Relaxed structures: In4SbAs3

In In4SbAs3, every In atom was replaced by Al or Ga. Each began in the structure of In4SbAs3, and the atoms and the lattice relaxed within its symmetry.

In4SbAs3 (P-43m), relaxed in BLYP (VASP):
{"group": "P-43m", "cell": {"a": 6.442}, "sites": [["As", "3c", 0, 0.5, 0.5], ["In", "4e", 0.2576, 0.2576, 0.2576], ["Sb", "1a", 0, 0, 0]]}

In4SbAs3 (P-43m), relaxed in rSCAN (VASP):
{"group": "P-43m", "cell": {"a": 6.226}, "sites": [["As", "3c", 0, 0.5, 0.5], ["In", "4e", 0.258, 0.258, 0.258], ["Sb", "1a", 0, 0, 0]]}

In4SbAs3 (P-43m), relaxed in PBEsol (CP2K):
{"group": "P-43m", "cell": {"a": 6.251}, "sites": [["As", "3c", 0, 0.5, 0.5], ["In", "4e", 0.2582, 0.2582, 0.2582], ["Sb", "1a", 0, 0, 0]]}

Al4SbAs3 (P-43m), relaxed in BLYP (VASP):
{"group": "P-43m", "cell": {"a": 5.94}, "sites": [["Al", "4e", 0.2586, 0.2586, 0.2586], ["As", "3c", 0, 0.5, 0.5], ["Sb", "1a", 0, 0, 0]]}

Al4SbAs3 (P-43m), relaxed in rSCAN (VASP):
{"group": "P-43m", "cell": {"a": 5.804}, "sites": [["Al", "4e", 0.2592, 0.2592, 0.2592], ["As", "3c", 0, 0.5, 0.5], ["Sb", "1a", 0, 0, 0]]}

Al4SbAs3 (P-43m), relaxed in PBEsol (CP2K):
{"group": "P-43m", "cell": {"a": 5.854}, "sites": [["Al", "4e", 0.259, 0.259, 0.259], ["As", "3c", 0, 0.5, 0.5], ["Sb", "1a", 0, 0, 0]]}

Ga4SbAs3 (P-43m), relaxed in BLYP (VASP):
{"group": "P-43m", "cell": {"a": 5.997}, "sites": [["As", "3c", 0, 0.5, 0.5], ["Ga", "4e", 0.2577, 0.2577, 0.2577], ["Sb", "1a", 0, 0, 0]]}

Ga4SbAs3 (P-43m), relaxed in rSCAN (VASP):
{"group": "P-43m", "cell": {"a": 5.793}, "sites": [["As", "3c", 0, 0.5, 0.5], ["Ga", "4e", 0.2583, 0.2583, 0.2583], ["Sb", "1a", 0, 0, 0]]}

Ga4SbAs3 (P-43m), relaxed in PBEsol (CP2K):
{"group": "P-43m", "cell": {"a": 5.83}, "sites": [["As", "3c", 0, 0.5, 0.5], ["Ga", "4e", 0.257, 0.257, 0.257], ["Sb", "1a", 0, 0, 0]]}

Ga4SbAs3 (P-43m), held on the lattice of In4SbAs3, relaxed in PBE (GPAW):
{"group": "P-43m", "cell": {"a": 6.285}, "sites": [["As", "3c", 0, 0.5, 0.5], ["Ga", "4e", 0.257, 0.257, 0.257], ["Sb", "1a", 0, 0, 0]]}

Ga4SbAs3 (P-43m), held on the lattice of In4SbAs3, relaxed in BLYP (VASP):
{"group": "P-43m", "cell": {"a": 6.442}, "sites": [["As", "3c", 0, 0.5, 0.5], ["Ga", "4e", 0.2569, 0.2569, 0.2569], ["Sb", "1a", 0, 0, 0]]}

Ga4SbAs3 (P-43m), held on the lattice of In4SbAs3, relaxed in rSCAN (VASP):
{"group": "P-43m", "cell": {"a": 6.226}, "sites": [["As", "3c", 0, 0.5, 0.5], ["Ga", "4e", 0.257, 0.257, 0.257], ["Sb", "1a", 0, 0, 0]]}

Ga4SbAs3 (P-43m), held on the lattice of In4SbAs3, relaxed in PBEsol (CP2K):
{"group": "P-43m", "cell": {"a": 6.251}, "sites": [["As", "3c", 0, 0.5, 0.5], ["Ga", "4e", 0.256, 0.256, 0.256], ["Sb", "1a", 0, 0, 0]]}
